Cu2HgGeTe4 (Pmn21)

Cu2HgGeTe4 was built from Cu2HgGeS4 (Pmn21) by replacing S by Te.

How was it computed?
We optimised the atoms and lattice with plane-wave r2SCAN in VASP, keeping the symmetry. We then ran the hybrid HSE06 (VASP) on the result. For comparison we relaxed it with PBEsol (Quantum ESPRESSO).

Computing times, on virtual CPUs of a shared AMD EPYC server
Method | k-points | One run
r2SCAN (VASP) | 3×4×4 | not given
r2SCAN (GPAW) | 3×4×4 | 14 min on 8 CPUs
PBEsol (Quantum ESPRESSO) | 3×4×4 | not given
r2SCAN0 (VASP) | 2×2×2 | not given
HSE06 (VASP) | 2×2×2 | not given
One run is the wall time to compute the 16-atom cell from scratch, at fixed geometry with those k-points, plus any analysis of its bands, orbitals and charges, which differs between methods.

Spin-orbit coupling is left out of the properties listed below, though the crystal holds Hg and Te.

What does the calculation predict?
Property | r2SCAN | HSE06 | PBEsol
Band gap (eV) | 0.00 | 0.48 | 0.00
Formation energy (eV/atom) | −0.144 | n/a | −0.051
Volume per atom (Å³) | 28.68 | n/a | 28.11

It has no band gap in r2SCAN. r2SCAN0 typically makes a semiconductor's gap 0.7 eV too wide. The hybrid r2SCAN0 in the program VASP disagrees on the band gap, giving 1.24 eV.

What has been measured?
A sample of this composition has been made, with a cell that fits I-42m (quoted by Sarmadian et al., 2016).

What is known of its stability?
At 0 K, the machine-learned potential PET-OMAD-S+D3(BJ) finds no imaginary vibration in a supercell of 32 atoms.

Where are the atoms?
Orthorhombic, Pmn21 (No. 31), with a = 8.717 Å, b = 7.401 Å, c = 7.112 Å
Te 2a (0, 0.673, 0.898), 2a (0, 0.294, 0.366), 4b (0.238, 0.153, 0.860)
Cu 4b (0.251, 0.169, 0.498)
Ge 2a (0, 0.330, 0.995)
Hg 2a (0, 0.653, 0.500)

Cu has 4 Te at 2.55 to 2.58 Å; Hg has 4 Te at 2.83 to 2.88 Å; Ge has 4 Te at 2.63 to 2.65 Å.